Orthorhombic Dy4FeNi2Si12 from first principles

The starting structure is that of Ho4Ni3Ge12 (Pmm2), with Ho replaced by Dy, the Ni on one of its sites replaced by Fe, and Ge replaced by Si.

VASP relaxed the atoms and the lattice in PBE, with PBE PAW potentials (Si, Fe_pv, Ni_pv, Dy_3), a 520 eV cutoff, Gaussian smearing of 0.1 eV and 7×7×1 k-points along the computed cell's own vectors. The spins are collinear and spin–orbit coupling is left out, so no moment has an orbital part. An atom's moment is the part within a sphere round it, so the atoms' moments needn't add up to the cell's. In a test, such moments on V to Ni lay typically 0.2 to 0.4 μB from measured ordered moments.

Computing times, on virtual CPUs of a shared server
Method | k-points | Work | Runs | Total CPU time
PBE (VASP) | 7×7×1 | 1 cell of 19 atoms, relaxed | 2 | 49 min
A total includes any relaxation, mostly from another method's geometry, and further runs for band edges, spin states, other properties or references, whose cells and meshes can differ.

The 4f electrons of Dy are frozen in the core, as in Dy³⁺, so no computed moment includes theirs. By Hund's rules the free ion has 10 μB, from spin and orbit together, and a crystal's field can lower that. The PBE formation energy is against the pure elements, each relaxed by the same method, and has no fitted corrections. In a test on known compounds, such values lay typically 0.05 eV per atom from measured enthalpies, and over 0.18 in one case of ten. It doesn't show whether the crystal is stable against other compounds.

Property | Method and value
Net spin moment of the 19-atom cell, without the 4f electrons of Dy | PBE gives 1.07 μB
Formation energy | PBE gives −0.565 eV/atom
Volume | PBE gives 16.97 Å³ per atom

In PBE the state given has parallel spins, and no gap or one of under 0.1 eV. Its spins started with sizes of 3 μB on Fe and 1.5 μB on Ni. The crystal was relaxed from a start with parallel spins. No other order was tried, so the true one is left open. The relaxation kept the symmetry of the atoms and their starting spins. Any distortions of under 0.02 Å were then averaged out.

The crystal is orthorhombic (Pmm2). Its 19-atom cell in fractional coordinates:
a, b, c = 3.881, 3.937, 21.111 Å; α, β, γ = 90°, 90°, 90°
Si 0 0 0.4431
Si 0.5 0 0.9475
Si 0.5 0 0.0606
Si 0 0 0.5549
Si 0 0 0.2132
Si 0.5 0 0.7171
Si 0.5 0 0.2803
Si 0 0 0.7837
Si 0 0.5 0.0596
Si 0.5 0.5 0.5548
Si 0.5 0.5 0.4429
Si 0 0.5 0.947
Fe 0 0 0.8912
Ni 0.5 0 0.6098
Ni 0.5 0 0.3884
Dy 0 0.5 0.3293
Dy 0.5 0.5 0.8326
Dy 0.5 0.5 0.1663
Dy 0 0.5 0.6674

Spin moments in μB, without the 4f electrons of Dy, in the same order of atoms:
PBE: 0.00 0.00 0.00 0.00 0.00 0.00 0.00 0.00 0.00 0.00 0.00 0.00 0.88 0.01 0.00 0.00 0.05 0.01 0.01